Relaxed structures: LaFeSi

Hydrostatic pressure was applied to LaFeSi. The atoms and the lattice relaxed at each pressure.

LaFeSi (P4/nmm), at 5 GPa, relaxed in PBEsol:
{"group": "P4/nmm", "origin": 2, "cell": {"a": 3.999, "c": 6.735}, "sites": [["Fe", "2a", 0.25, 0.75, 0], ["La", "2c", 0.25, 0.25, 0.323], ["Si", "2c", 0.25, 0.25, 0.8364]]}

LaFeSi (P4/nmm), at 10 GPa, relaxed in PBEsol:
{"group": "P4/nmm", "origin": 2, "cell": {"a": 3.956, "c": 6.575}, "sites": [["Fe", "2a", 0.25, 0.75, 0], ["La", "2c", 0.25, 0.25, 0.3291], ["Si", "2c", 0.25, 0.25, 0.833]]}

LaFeSi (P4/nmm), at 15 GPa, relaxed in PBEsol:
{"group": "P4/nmm", "origin": 2, "cell": {"a": 3.915, "c": 6.46}, "sites": [["Fe", "2a", 0.25, 0.75, 0], ["La", "2c", 0.25, 0.25, 0.3337], ["Si", "2c", 0.25, 0.25, 0.8307]]}
